Relaxed structures from a DFT study of P on O's site in ZrO2 (P42/nmc)

They can include metastable forms and reference structures, such as a clean host or a free molecule. Learned potentials proposed many of the starting structures, and made any amorphous part.

A periodic cell (O39PZr20, charge +2, net moment 1 μB), relaxed in HSE06:
60
Lattice="3.6008 7.2017 -5.2272 3.6008 7.2017 5.2272 7.2017 -3.6008 -5.2272" pbc="T T T"
O 9.67 2.572 -7.931
O 8.07 4.52 -7.702
Zr 6.309 4.45 -6.582
Zr 9.859 4.481 -6.512
O 6.769 6.221 -5.757
O 6.095 2.664 -5.632
O 9.95 6.296 -5.466
O 10.03 2.666 -5.411
O 13.5 9.967 -5.339
O 8.207 8.166 -5.088
O 8.091 1.104 -4.989
O 8.188 4.399 -5.048
O 4.516 4.544 -5.038
O 11.734 8.132 -4.956
Zr 4.524 2.639 -4.034
Zr 8.028 6.263 -4.014
Zr 11.625 10.007 -4.006
Zr 8.027 -0.518 -3.852
Zr 11.698 6.377 -3.932
Zr 7.981 9.863 -3.911
Zr 8.238 2.824 -3.811
Zr 4.258 6.021 -3.639
O 6.226 6.022 -3.057
O 6.322 2.856 -3.033
O 9.861 9.81 -2.962
O 2.679 2.402 -2.949
O 9.899 6.117 -2.873
O 6.37 -0.947 -2.792
O 10.046 2.909 -2.774
O 6.229 9.895 -2.846
O 4.791 0.935 -2.535
O 7.996 7.978 -2.473
O 4.321 4.339 -2.375
O 8.05 4.509 -2.426
O 8.128 11.737 -2.44
O 8.188 1.053 -2.34
O 4.45 7.81 -2.251
O 11.635 7.867 -2.307
Zr 3.089 0.868 -1.466
Zr 6.205 4.466 -1.437
Zr 9.793 8.093 -1.411
Zr 9.68 4.586 -1.293
Zr 6.233 8.13 -1.267
Zr 6.421 0.89 -1.225
Zr 2.554 4.498 -1.227
Zr 6.418 11.796 -1.249
O 6.474 2.722 -0.367
O 6.145 6.252 -0.407
O 6.32 9.968 -0.297
O 2.65 2.682 -0.235
O 9.925 6.398 -0.189
O 7.988 8.042 0.149
O 4.524 4.375 0.197
O 8.105 4.595 0.168
P 1.218 0.884 0.292
O 4.547 8.122 0.415
Zr 4.563 6.19 1.157
Zr 8.183 6.333 1.304
O 6.321 6.547 2.211
O 4.576 8.092 3.888

A periodic cell (O39PZr20, charge +1), relaxed in HSE06:
60
Lattice="3.6008 7.2017 -5.2272 3.6008 7.2017 5.2272 7.2017 -3.6008 -5.2272" pbc="T T T"
O 9.652 2.602 -7.963
O 8.057 4.529 -7.688
Zr 6.315 4.45 -6.569
Zr 9.851 4.478 -6.517
O 6.775 6.221 -5.763
O 6.128 2.66 -5.621
O 9.922 6.267 -5.472
O 10.034 2.669 -5.431
O 13.402 9.871 -5.396
O 8.11 1.07 -4.975
O 8.175 4.385 -5.033
O 4.5 4.513 -5.047
O 8.225 8.145 -5.046
O 11.654 8.098 -4.933
Zr 4.514 2.638 -4.008
Zr 8.007 6.251 -4
Zr 8 9.895 -3.961
Zr 11.592 9.988 -4.021
Zr 8.013 -0.575 -3.864
Zr 11.661 6.361 -3.921
Zr 8.221 2.804 -3.807
Zr 4.203 6.009 -3.708
O 6.201 6.002 -3.076
O 2.658 2.416 -2.973
O 6.313 2.855 -3.032
O 9.851 9.811 -2.956
O 9.885 6.113 -2.864
O 6.257 9.961 -2.874
O 6.348 -0.93 -2.791
O 10.039 2.891 -2.8
O 4.76 0.948 -2.508
O 7.979 7.975 -2.46
O 4.319 4.345 -2.36
O 8.056 4.493 -2.396
O 8.143 11.753 -2.425
O 8.162 1.042 -2.33
O 4.451 7.855 -2.269
O 11.616 7.886 -2.305
Zr 3.046 0.925 -1.397
Zr 6.195 4.491 -1.437
Zr 9.77 8.089 -1.403
Zr 2.538 4.524 -1.255
Zr 6.227 8.138 -1.287
Zr 6.405 11.747 -1.305
Zr 6.396 0.871 -1.225
Zr 9.706 4.548 -1.246
O 6.45 2.719 -0.379
O 6.214 6.296 -0.415
O 2.87 2.796 -0.326
O 6.291 9.956 -0.313
O 9.913 6.402 -0.193
O 4.663 4.447 0.238
O 8.105 4.589 0.202
O 8.006 8.069 0.16
P 1.189 0.833 0.332
O 4.531 8.122 0.4
Zr 4.571 6.22 1.184
Zr 8.15 6.349 1.31
O 6.312 6.572 2.212
O 4.568 8.1 3.859

A periodic cell (O39PZr20, net moment 1 μB), relaxed in HSE06:
60
Lattice="3.6008 7.2017 -5.2272 3.6008 7.2017 5.2272 7.2017 -3.6008 -5.2272" pbc="T T T"
O 9.929 2.637 -8.029
O 8.234 4.554 -7.656
Zr 6.432 4.509 -6.628
Zr 9.981 4.414 -6.471
O 10.048 6.29 -5.639
O 9.905 2.616 -5.48
O 6.361 2.748 -5.514
O 6.321 6.208 -5.454
O 13.513 9.947 -5.456
O 8.184 4.508 -5.037
O 8.141 8.004 -5.012
O 8.056 0.879 -4.946
O 4.402 4.371 -4.884
O 11.749 8.135 -4.893
Zr 8.042 2.742 -3.958
Zr 11.692 6.264 -4.003
Zr 8.157 9.772 -3.994
Zr 7.985 6.272 -3.929
Zr 11.765 9.907 -3.918
Zr 4.426 2.611 -3.801
Zr 4.51 6.013 -3.809
Zr 8.293 -0.635 -3.585
O 9.851 6.137 -3.079
O 6.299 -0.587 -3.039
O 6.276 2.616 -2.904
O 9.845 2.789 -2.93
O 9.909 9.985 -2.883
O 2.629 2.71 -2.793
O 6.238 6.346 -2.812
O 6.515 10.091 -2.719
O 7.917 4.475 -2.464
O 8.093 8.104 -2.43
O 4.449 0.993 -2.328
O 11.627 8.057 -2.303
O 8.172 0.993 -2.246
O 4.474 4.421 -2.248
O 4.55 8.377 -2.209
O 8.164 12.003 -2.181
Zr 9.813 4.538 -1.618
Zr 2.649 0.797 -1.388
Zr 6.259 0.873 -1.36
Zr 9.844 8.166 -1.301
Zr 2.599 4.405 -1.247
Zr 6.27 4.459 -1.204
Zr 6.318 8.092 -1.244
Zr 6.387 11.721 -1.182
O 9.416 6.351 -0.59
O 6.235 2.641 -0.264
O 6.282 6.284 -0.243
O 6.201 9.882 -0.19
O 2.698 2.626 -0.138
O 7.982 4.424 0.221
P 0.614 0.985 0.29
O 4.481 8.023 0.257
O 8.023 8.169 0.255
O 4.527 4.444 0.367
Zr 8.172 6.256 1.179
Zr 4.516 6.257 1.359
O 6.394 6.331 2.339
O 4.519 8.057 2.739

A periodic cell (O39PZr20, charge -1), relaxed in HSE06:
60
Lattice="3.6008 7.2017 -5.2272 3.6008 7.2017 5.2272 7.2017 -3.6008 -5.2272" pbc="T T T"
O 9.927 2.581 -8.125
O 8.224 4.524 -7.622
Zr 6.434 4.505 -6.612
Zr 9.979 4.438 -6.515
O 9.817 6.255 -5.609
O 9.897 2.638 -5.546
O 6.272 2.743 -5.511
O 6.358 6.214 -5.433
O 8.04 0.891 -4.971
O 8.123 4.454 -5.007
O 8.103 8.058 -4.976
O 4.349 4.465 -4.866
O 11.52 8.048 -4.891
Zr 8.089 6.262 -3.987
Zr 8.184 9.841 -3.98
Zr 11.75 9.887 -3.983
Zr 8.064 2.721 -3.93
Zr 11.717 6.266 -3.941
Zr 4.478 2.654 -3.828
Zr 8.313 -0.677 -3.71
Zr 4.634 6.076 -3.732
O 6.348 -0.698 -2.987
O 9.895 2.77 -2.986
O 9.872 6.162 -3.019
O 6.293 2.571 -2.923
O 9.93 9.979 -2.889
O 2.671 2.721 -2.819
O 6.368 6.308 -2.763
O 6.48 10.024 -2.759
O 7.957 4.416 -2.425
O 8.127 8.146 -2.402
O 8.168 0.935 -2.288
O 4.479 0.95 -2.336
O 11.646 8.045 -2.314
O 4.532 4.43 -2.236
O 4.579 8.219 -2.214
O 8.161 11.921 -2.209
Zr 9.838 4.49 -1.569
Zr 2.661 0.864 -1.294
Zr 6.294 0.872 -1.343
Zr 2.641 4.463 -1.309
Zr 6.37 8.134 -1.263
Zr 9.862 8.139 -1.299
Zr 6.317 4.531 -1.163
Zr 6.379 11.72 -1.24
O 9.426 6.344 -0.538
O 9.475 2.665 -0.442
O 6.226 2.666 -0.293
O 2.802 2.742 -0.191
O 6.248 6.368 -0.215
O 6.193 9.912 -0.207
P 0.619 0.914 0.302
O 7.874 4.5 0.318
O 4.417 8.084 0.281
O 8.018 8.181 0.275
O 4.592 4.511 0.378
Zr 8.183 6.311 1.256
Zr 4.579 6.311 1.353
O 6.39 6.319 2.384
O 4.545 8.074 2.769

A periodic cell (O39PZr20, charge +7), relaxed in DD-RSH-CAM:
60
Lattice="3.6008 7.2017 -5.2272 3.6008 7.2017 5.2272 7.2017 -3.6008 -5.2272" pbc="T T T"
O 9.925 3.286 -8.342
O 9.922 5.729 -8.322
O 7.872 4.528 -7.487
Zr 6.106 4.564 -6.514
Zr 9.673 4.527 -6.352
O 9.83 2.658 -5.535
O 10.071 6.404 -5.518
O 6.815 -1.432 -5.397
O 6.253 2.791 -5.362
O 6.236 6.332 -5.301
O 7.967 0.971 -5.088
O 11.893 8.264 -5.06
O 8.115 8.184 -5.028
O 8.217 4.606 -4.879
P 6.541 -2.683 -4.273
Zr 11.741 6.225 -4.063
Zr 8.211 -0.614 -3.873
Zr 4.465 2.658 -3.948
Zr 7.94 2.776 -3.92
Zr 4.639 6.073 -3.912
O 4.548 8.127 -3.857
Zr 8.009 6.445 -3.829
Zr 8.008 9.925 -3.843
Zr 11.519 9.864 -3.771
O 9.801 2.694 -2.863
O 9.893 6.407 -2.846
O 2.776 2.601 -2.716
O 6.17 2.746 -2.717
O 9.788 9.833 -2.708
O 6.224 6.387 -2.623
O 6.259 9.924 -2.65
O 4.356 4.603 -2.454
O 8.035 11.716 -2.475
O 4.616 0.672 -2.351
O 7.976 0.88 -2.43
O 7.947 4.552 -2.369
O 8.074 8.099 -2.383
O 11.783 8.249 -2.435
Zr 9.88 4.545 -1.796
Zr 2.837 0.892 -1.382
Zr 6.113 4.516 -1.362
Zr 9.942 8.234 -1.369
Zr 6.262 11.566 -1.341
Zr 2.639 4.36 -1.203
Zr 6.358 1.09 -1.128
Zr 6.491 7.963 -1.094
O 10.46 3.309 -0.193
O 2.556 2.632 -0.091
O 6.407 2.855 -0.059
O 4.495 8.006 -0.1
O 6.299 9.799 -0.106
O 6.377 6.139 -0.017
O 7.936 11.645 0.126
O 4.383 4.435 0.154
O 8.18 7.98 0.216
O 8.551 4.5 0.509
Zr 4.38 6.28 1.214
Zr 7.867 6.272 1.524
O 6.142 6.381 2.543
O 4.473 8.157 2.506

A periodic cell (O39PZr20, charge +6, net moment 1 μB), relaxed in DD-RSH-CAM:
60
Lattice="3.6008 7.2017 -5.2272 3.6008 7.2017 5.2272 7.2017 -3.6008 -5.2272" pbc="T T T"
O 9.873 3.304 -8.484
O 7.89 4.491 -7.552
Zr 9.901 4.509 -6.489
Zr 6.215 4.61 -6.461
O 9.8 2.648 -5.616
O 10.117 6.388 -5.633
O 6.775 -1.41 -5.489
O 6.293 2.77 -5.4
O 6.192 6.449 -5.335
O 7.997 0.885 -5.016
O 4.375 4.491 -4.991
O 8.168 4.611 -4.981
O 8.206 8.176 -5.031
O 11.936 8.261 -5.034
P 6.41 -2.667 -4.417
Zr 4.512 2.626 -4.02
Zr 7.998 2.775 -4.002
Zr 11.803 6.252 -4.029
Zr 8.068 6.411 -3.937
Zr 8.214 -0.781 -3.806
Zr 4.63 6.204 -3.826
Zr 11.487 9.838 -3.754
Zr 8.074 9.873 -3.834
O 6.248 -1.474 -3.223
O 9.857 2.674 -2.921
O 9.915 6.359 -2.949
O 2.847 2.682 -2.756
O 6.166 2.734 -2.758
O 6.366 6.231 -2.761
O 9.783 9.767 -2.7
O 6.358 9.996 -2.721
O 4.616 0.658 -2.382
O 8.011 0.795 -2.408
O 7.999 4.427 -2.437
O 8.051 8.045 -2.375
O 4.639 8.094 -2.368
O 11.767 8.211 -2.404
O 8.113 11.729 -2.387
O 4.348 4.771 -2.343
Zr 9.921 4.535 -1.882
Zr 2.807 0.9 -1.449
Zr 6.163 4.499 -1.429
Zr 6.292 7.973 -1.278
Zr 9.891 8.178 -1.323
Zr 6.317 11.56 -1.336
Zr 6.368 1.076 -1.17
Zr 2.607 4.317 -1.161
O 10.531 3.363 -0.261
O 6.31 9.778 -0.177
O 2.475 2.489 -0.095
O 6.421 2.849 -0.075
O 6.329 6.154 -0.113
O 4.33 4.378 0.217
O 4.437 8.009 0.195
O 8.282 7.972 0.226
O 8.475 4.484 0.377
Zr 4.433 6.198 1.23
Zr 7.851 6.31 1.432
O 6.165 6.362 2.478
O 4.599 8.226 2.679

A periodic cell (O39PZr20, charge +5), relaxed in DD-RSH-CAM:
60
Lattice="3.6008 7.2017 -5.2272 3.6008 7.2017 5.2272 7.2017 -3.6008 -5.2272" pbc="T T T"
O 9.902 2.607 -8.066
O 8.136 4.487 -7.696
Zr 6.353 4.512 -6.563
Zr 9.916 4.596 -6.427
O 6.279 2.701 -5.494
O 9.917 2.698 -5.521
O 6.329 6.292 -5.491
O 13.495 9.929 -5.456
O 9.896 6.377 -5.349
O 6.82 -1.517 -5.212
O 8.089 8.187 -5.152
O 8.113 4.52 -5.092
O 8.074 0.877 -4.954
O 4.497 4.424 -5.032
O 11.776 8.091 -4.956
Zr 4.506 2.549 -3.963
Zr 8.007 2.741 -4.027
Zr 8.03 6.323 -3.973
Zr 11.769 9.95 -4.002
Zr 4.469 6.079 -3.882
Zr 11.676 6.349 -3.888
Zr 8.188 9.839 -3.824
Zr 8.153 -0.591 -3.471
O 6.284 2.639 -2.869
O 9.825 2.86 -2.941
O 6.216 6.407 -2.9
O 2.691 2.493 -2.757
O 9.947 9.832 -2.814
O 6.299 -0.852 -2.695
O 9.85 6.146 -2.722
O 6.425 10.017 -2.721
O 4.676 0.87 -2.557
O 7.814 4.535 -2.591
O 4.438 4.407 -2.458
O 8.109 8.073 -2.492
O 11.681 7.994 -2.381
O 8.176 11.8 -2.436
O 8.178 0.99 -2.253
O 4.516 8.291 -2.208
Zr 9.484 4.357 -1.57
Zr 3.035 0.759 -1.523
Zr 6.161 4.433 -1.351
Zr 2.642 4.603 -1.389
Zr 9.898 8.176 -1.397
Zr 6.317 7.998 -1.328
Zr 6.352 0.954 -1.226
Zr 6.444 11.615 -1.187
O 5.981 6.202 -0.323
O 6.348 2.739 -0.183
O 6.377 9.779 -0.161
P 0.845 1.113 -0.063
O 2.083 2.074 0.015
O 8.066 4.568 0.06
O 8.292 7.828 0.093
O 4.178 4.245 0.156
O 4.371 8.087 0.552
Zr 4.4 6.128 1.172
Zr 8.165 6.207 1.384
O 6.351 6.405 2.297
O 4.464 7.933 3.645

A periodic cell (O39PZr20, charge +4, net moment 1 μB), relaxed in DD-RSH-CAM:
60
Lattice="3.6008 7.2017 -5.2272 3.6008 7.2017 5.2272 7.2017 -3.6008 -5.2272" pbc="T T T"
O 9.787 2.595 -8.074
O 7.995 4.54 -7.558
Zr 9.886 4.497 -6.518
Zr 6.239 4.67 -6.445
O 10.105 6.337 -5.705
O 13.862 9.97 -5.703
O 9.879 2.723 -5.53
O 6.286 2.769 -5.452
O 6.139 6.524 -5.375
O 8.044 1 -5.028
O 4.509 4.486 -4.986
O 8.029 4.627 -4.989
O 8.254 8.183 -4.956
O 11.803 8.167 -4.961
P 6.585 -2.297 -4.394
Zr 4.488 2.711 -3.982
Zr 7.946 2.809 -4.003
Zr 11.738 6.245 -3.972
Zr 4.404 6.321 -3.87
Zr 7.991 6.407 -3.879
Zr 8.149 9.945 -3.889
Zr 8.415 -0.61 -3.84
Zr 11.587 9.809 -3.763
O 6.339 -1.222 -3.235
O 9.858 6.117 -3.067
O 9.827 2.715 -3.032
O 2.765 2.653 -2.839
O 6.21 2.665 -2.792
O 6.251 6.281 -2.792
O 9.839 9.785 -2.746
O 6.456 9.868 -2.746
O 7.949 4.441 -2.414
O 4.414 4.554 -2.435
O 11.623 8.009 -2.386
O 8.121 11.743 -2.409
O 4.592 0.682 -2.317
O 8.111 0.856 -2.335
O 8.111 7.934 -2.294
O 4.517 8.007 -2.29
Zr 9.85 4.368 -1.802
Zr 2.785 0.962 -1.414
Zr 6.135 4.523 -1.429
Zr 2.617 4.528 -1.332
Zr 6.268 8.033 -1.281
Zr 9.872 8.19 -1.275
Zr 6.401 1.052 -1.171
Zr 6.379 11.687 -1.241
O 10.374 5.94 -0.384
O 2.584 2.633 -0.178
O 6.342 9.854 -0.206
O 6.476 2.881 -0.131
O 6.396 6.168 -0.137
O 4.409 4.451 0.171
O 4.577 8.029 0.257
O 8.264 8.022 0.291
O 8.65 4.543 0.431
Zr 4.447 6.233 1.243
Zr 7.857 6.368 1.44
O 6.191 6.347 2.472
O 4.559 8.134 2.826

A periodic cell (O39PZr20, charge +3), relaxed in DD-RSH-CAM:
60
Lattice="3.6008 7.2017 -5.2272 3.6008 7.2017 5.2272 7.2017 -3.6008 -5.2272" pbc="T T T"
O 9.729 2.555 -7.969
O 8.112 4.522 -7.715
Zr 6.365 4.373 -6.551
Zr 9.885 4.567 -6.497
O 6.805 6.166 -5.806
O 6.245 2.617 -5.504
O 10.052 2.732 -5.497
O 9.95 6.357 -5.461
O 13.565 10.027 -5.355
O 8.144 8.183 -5.102
O 8.223 4.401 -5.033
O 4.558 4.54 -5.029
O 8.261 0.989 -4.886
O 11.692 8.203 -4.901
Zr 4.494 2.663 -3.979
Zr 8.051 6.277 -4.045
Zr 11.664 10.052 -3.993
Zr 8.149 2.775 -3.861
Zr 11.708 6.422 -3.903
Zr 8.109 9.821 -3.843
Zr 4.337 6.115 -3.693
Zr 8.149 -0.572 -3.65
O 6.252 6.129 -3.089
O 6.302 2.788 -2.915
O 9.87 6.157 -2.888
O 9.902 9.85 -2.869
O 6.362 -0.922 -2.786
O 2.713 2.505 -2.825
O 9.967 2.851 -2.826
O 6.354 10.003 -2.715
O 4.776 0.912 -2.542
O 8.001 4.51 -2.475
O 4.37 4.437 -2.396
O 8.012 8.03 -2.447
O 8.209 11.805 -2.418
O 8.171 1.025 -2.259
O 11.623 7.88 -2.254
O 4.489 8 -2.289
Zr 3.062 0.718 -1.585
Zr 6.224 4.477 -1.462
Zr 9.626 4.603 -1.362
Zr 9.782 8.063 -1.38
Zr 2.576 4.574 -1.273
Zr 6.479 11.818 -1.259
Zr 6.393 0.979 -1.197
Zr 6.23 8.166 -1.196
O 5.967 6.22 -0.46
O 6.337 2.788 -0.243
O 9.811 6.4 -0.23
O 6.286 10.018 -0.198
O 2.245 2.258 -0.003
P 1.191 0.991 0.058
O 8.057 4.596 0.123
O 4.173 4.257 0.223
O 7.934 8.076 0.173
O 4.538 8.156 0.457
Zr 4.485 6.166 1.132
Zr 8.251 6.329 1.292
O 6.332 6.563 2.116
O 4.501 8.117 3.693

A periodic cell (O39PZr20, charge +2, net moment 1 μB), relaxed in DD-RSH-CAM:
60
Lattice="3.6008 7.2017 -5.2272 3.6008 7.2017 5.2272 7.2017 -3.6008 -5.2272" pbc="T T T"
O 9.668 2.569 -7.945
O 8.074 4.515 -7.693
Zr 6.314 4.444 -6.59
Zr 9.857 4.478 -6.505
O 6.772 6.211 -5.766
O 6.092 2.662 -5.649
O 9.955 6.292 -5.475
O 10.036 2.67 -5.422
O 13.488 9.965 -5.354
O 8.213 8.16 -5.083
O 8.107 1.102 -4.977
O 8.189 4.394 -5.033
O 4.507 4.545 -5.025
O 11.724 8.129 -4.94
Zr 4.523 2.642 -4.036
Zr 8.027 6.259 -4.018
Zr 11.624 10.008 -4.012
Zr 11.695 6.377 -3.929
Zr 7.978 9.859 -3.918
Zr 8.028 -0.51 -3.842
Zr 8.24 2.822 -3.803
Zr 4.259 6.025 -3.639
O 6.227 6.017 -3.066
O 2.679 2.401 -2.959
O 6.32 2.862 -3.05
O 9.858 9.804 -2.978
O 9.898 6.113 -2.882
O 6.232 9.904 -2.857
O 6.368 -0.944 -2.8
O 10.048 2.912 -2.784
O 4.798 0.939 -2.528
O 7.988 7.977 -2.465
O 4.319 4.357 -2.364
O 8.046 4.5 -2.414
O 8.132 11.74 -2.422
O 8.188 1.048 -2.327
O 11.631 7.86 -2.291
O 4.448 7.814 -2.232
Zr 3.1 0.867 -1.472
Zr 6.197 4.469 -1.444
Zr 9.783 8.089 -1.416
Zr 9.673 4.589 -1.293
Zr 6.23 8.132 -1.261
Zr 6.427 0.887 -1.221
Zr 2.554 4.504 -1.229
Zr 6.42 11.798 -1.244
O 6.481 2.725 -0.382
O 6.141 6.254 -0.417
O 2.664 2.684 -0.251
O 6.314 9.968 -0.306
O 9.916 6.406 -0.2
O 4.528 4.372 0.213
O 8.109 4.6 0.179
O 7.983 8.048 0.159
P 1.209 0.883 0.293
O 4.553 8.12 0.432
Zr 4.564 6.187 1.154
Zr 8.19 6.339 1.301
O 6.327 6.543 2.205
O 4.577 8.094 3.902

A periodic cell (O39PZr20, charge +1), relaxed in DD-RSH-CAM:
60
Lattice="3.6008 7.2017 -5.2272 3.6008 7.2017 5.2272 7.2017 -3.6008 -5.2272" pbc="T T T"
O 9.656 2.584 -7.981
O 8.062 4.517 -7.677
Zr 6.323 4.448 -6.576
Zr 9.849 4.471 -6.514
O 6.772 6.216 -5.761
O 6.122 2.659 -5.641
O 9.927 6.255 -5.474
O 10.05 2.671 -5.447
O 13.382 9.864 -5.416
O 8.138 1.069 -4.955
O 8.178 4.379 -5.02
O 4.485 4.509 -5.038
O 8.228 8.133 -5.045
O 11.632 8.091 -4.913
Zr 4.511 2.638 -4.011
Zr 7.999 6.245 -4.005
Zr 8.001 9.894 -3.974
Zr 11.594 9.988 -4.031
Zr 11.656 6.359 -3.912
Zr 8.009 -0.558 -3.844
Zr 8.218 2.803 -3.796
Zr 4.211 6.004 -3.71
O 6.306 2.87 -3.051
O 6.2 5.998 -3.076
O 2.66 2.416 -2.979
O 9.85 9.804 -2.975
O 9.876 6.111 -2.87
O 6.264 9.987 -2.891
O 6.339 -0.917 -2.793
O 10.04 2.89 -2.811
O 4.761 0.959 -2.497
O 7.969 7.975 -2.457
O 8.052 4.479 -2.383
O 8.153 11.763 -2.414
O 8.155 1.043 -2.312
O 4.32 4.361 -2.348
O 4.448 7.87 -2.254
O 11.611 7.87 -2.285
Zr 3.052 0.924 -1.403
Zr 6.188 4.49 -1.442
Zr 9.757 8.089 -1.413
Zr 2.537 4.524 -1.258
Zr 6.223 8.135 -1.279
Zr 6.412 11.745 -1.309
Zr 6.398 0.861 -1.212
Zr 9.698 4.55 -1.246
O 6.458 2.719 -0.393
O 2.913 2.792 -0.352
O 6.211 6.297 -0.421
O 6.282 9.956 -0.326
O 9.898 6.416 -0.201
O 8.117 4.595 0.214
O 7.999 8.074 0.169
P 1.169 0.845 0.324
O 4.677 4.449 0.253
O 4.542 8.121 0.42
Zr 4.578 6.221 1.184
Zr 8.158 6.356 1.305
O 6.323 6.566 2.212
O 4.567 8.109 3.868

A periodic cell (O39PZr20, net moment 1 μB), relaxed in DD-RSH-CAM:
60
Lattice="3.6008 7.2017 -5.2272 3.6008 7.2017 5.2272 7.2017 -3.6008 -5.2272" pbc="T T T"
O 9.924 2.628 -8.04
O 8.239 4.55 -7.648
Zr 6.439 4.51 -6.633
Zr 9.984 4.412 -6.469
O 10.046 6.286 -5.641
O 9.906 2.616 -5.49
O 6.362 2.751 -5.529
O 6.335 6.207 -5.475
O 13.491 9.945 -5.471
O 8.189 4.503 -5.024
O 8.149 8.003 -5.001
O 8.064 0.881 -4.929
O 4.393 4.369 -4.874
O 11.744 8.132 -4.874
Zr 8.038 2.74 -3.96
Zr 11.694 6.26 -4.007
Zr 8.155 9.774 -3.997
Zr 7.981 6.272 -3.94
Zr 11.765 9.907 -3.92
Zr 4.426 2.611 -3.794
Zr 4.507 5.997 -3.793
Zr 8.292 -0.621 -3.577
O 9.848 6.13 -3.084
O 6.298 -0.579 -3.041
O 6.277 2.614 -2.916
O 9.845 2.798 -2.943
O 9.909 9.988 -2.899
O 2.626 2.712 -2.808
O 6.243 6.341 -2.824
O 6.516 10.101 -2.732
O 7.919 4.473 -2.453
O 8.09 8.11 -2.419
O 4.45 1.007 -2.315
O 11.62 8.055 -2.285
O 8.173 0.988 -2.222
O 4.471 4.425 -2.234
O 4.549 8.382 -2.193
O 8.165 12.007 -2.171
Zr 9.817 4.538 -1.627
Zr 2.653 0.798 -1.393
Zr 6.258 0.872 -1.358
Zr 9.837 8.172 -1.304
Zr 2.593 4.403 -1.244
Zr 6.268 4.458 -1.201
Zr 6.316 8.095 -1.242
Zr 6.389 11.715 -1.175
O 9.42 6.353 -0.595
O 6.23 2.64 -0.278
O 6.285 6.287 -0.256
O 2.711 2.626 -0.161
O 6.197 9.877 -0.2
O 7.968 4.426 0.232
P 0.619 0.979 0.298
O 4.477 8.022 0.265
O 8.023 8.17 0.27
O 4.535 4.446 0.379
Zr 8.176 6.254 1.171
Zr 4.521 6.256 1.358
O 6.399 6.335 2.325
O 4.521 8.055 2.74

A periodic cell (O39PZr20, charge -1), relaxed in DD-RSH-CAM:
60
Lattice="3.6008 7.2017 -5.2272 3.6008 7.2017 5.2272 7.2017 -3.6008 -5.2272" pbc="T T T"
O 9.918 2.552 -8.133
O 8.24 4.523 -7.62
Zr 6.447 4.506 -6.625
Zr 9.985 4.433 -6.499
O 9.901 2.633 -5.55
O 9.814 6.253 -5.619
O 6.273 2.746 -5.526
O 6.374 6.204 -5.455
O 8.046 0.897 -4.961
O 8.13 4.445 -5.003
O 8.104 8.05 -4.971
O 11.513 8.046 -4.876
O 4.336 4.455 -4.849
Zr 8.08 6.256 -3.997
Zr 8.185 9.837 -3.991
Zr 11.75 9.888 -3.993
Zr 8.067 2.724 -3.924
Zr 11.713 6.263 -3.94
Zr 4.476 2.647 -3.817
Zr 8.313 -0.663 -3.708
Zr 4.62 6.059 -3.727
O 6.349 -0.669 -3.003
O 9.899 2.784 -2.991
O 9.864 6.141 -3.032
O 6.296 2.565 -2.939
O 9.932 9.986 -2.904
O 2.665 2.725 -2.832
O 6.366 6.305 -2.78
O 6.485 10.042 -2.773
O 7.955 4.405 -2.412
O 8.122 8.153 -2.394
O 8.176 0.934 -2.269
O 4.474 0.972 -2.319
O 11.628 8.027 -2.3
O 4.53 4.436 -2.219
O 4.572 8.229 -2.194
O 8.166 11.94 -2.187
Zr 9.838 4.49 -1.578
Zr 2.664 0.862 -1.292
Zr 6.297 0.87 -1.347
Zr 2.629 4.46 -1.315
Zr 6.366 8.134 -1.261
Zr 9.851 8.147 -1.3
Zr 6.318 4.532 -1.156
Zr 6.385 11.716 -1.233
O 9.427 6.35 -0.546
O 9.471 2.665 -0.45
O 6.222 2.663 -0.309
O 2.821 2.745 -0.212
O 6.248 6.374 -0.226
O 6.18 9.907 -0.221
P 0.61 0.914 0.316
O 7.873 4.504 0.324
O 4.407 8.081 0.298
O 8.015 8.185 0.288
O 4.611 4.512 0.4
Zr 8.192 6.31 1.245
Zr 4.588 6.311 1.361
O 6.404 6.323 2.37
O 4.552 8.074 2.78

A periodic cell (O39PZr20, charge +7), relaxed in r2SCAN:
60
Lattice="3.6008 7.2017 -5.2272 3.6008 7.2017 5.2272 7.2017 -3.6008 -5.2272" pbc="T T T"
O 9.939 3.265 -8.328
O 9.935 5.748 -8.312
O 7.883 4.521 -7.518
Zr 6.113 4.559 -6.512
Zr 9.693 4.527 -6.367
O 9.821 2.65 -5.515
O 10.066 6.413 -5.506
O 6.839 -1.424 -5.413
O 6.249 2.781 -5.338
O 6.25 6.328 -5.289
O 7.965 0.963 -5.1
O 8.111 8.186 -5.054
O 11.896 8.287 -5.072
O 8.2 4.604 -4.908
P 6.566 -2.685 -4.3
Zr 11.737 6.244 -4.06
Zr 4.466 2.642 -3.936
Zr 7.936 2.774 -3.926
Zr 4.643 6.052 -3.904
Zr 8.215 -0.604 -3.848
Zr 7.997 6.443 -3.847
O 4.581 8.122 -3.848
Zr 8.007 9.923 -3.836
Zr 11.517 9.874 -3.753
O 9.8 2.679 -2.845
O 9.886 6.417 -2.841
O 2.768 2.598 -2.688
O 6.17 2.745 -2.688
O 9.786 9.837 -2.671
O 6.209 6.387 -2.601
O 6.252 9.916 -2.606
O 4.347 4.572 -2.464
O 11.78 8.218 -2.456
O 8.043 11.727 -2.505
O 4.625 0.686 -2.371
O 7.976 0.912 -2.433
O 7.935 4.561 -2.401
O 8.06 8.106 -2.417
Zr 9.869 4.546 -1.81
Zr 2.825 0.892 -1.371
Zr 9.929 8.196 -1.357
Zr 6.103 4.515 -1.35
Zr 6.272 11.613 -1.329
Zr 2.627 4.339 -1.205
Zr 6.353 1.113 -1.123
Zr 6.477 7.981 -1.105
O 10.48 3.293 -0.21
O 2.563 2.622 -0.059
O 4.489 8.013 -0.134
O 6.299 9.814 -0.081
O 6.392 2.871 -0.024
O 6.363 6.142 -0.004
O 4.381 4.433 0.133
O 7.938 11.638 0.113
O 8.203 7.966 0.193
O 8.56 4.5 0.467
Zr 4.383 6.276 1.211
Zr 7.866 6.274 1.52
O 4.471 8.153 2.488
O 6.139 6.378 2.566
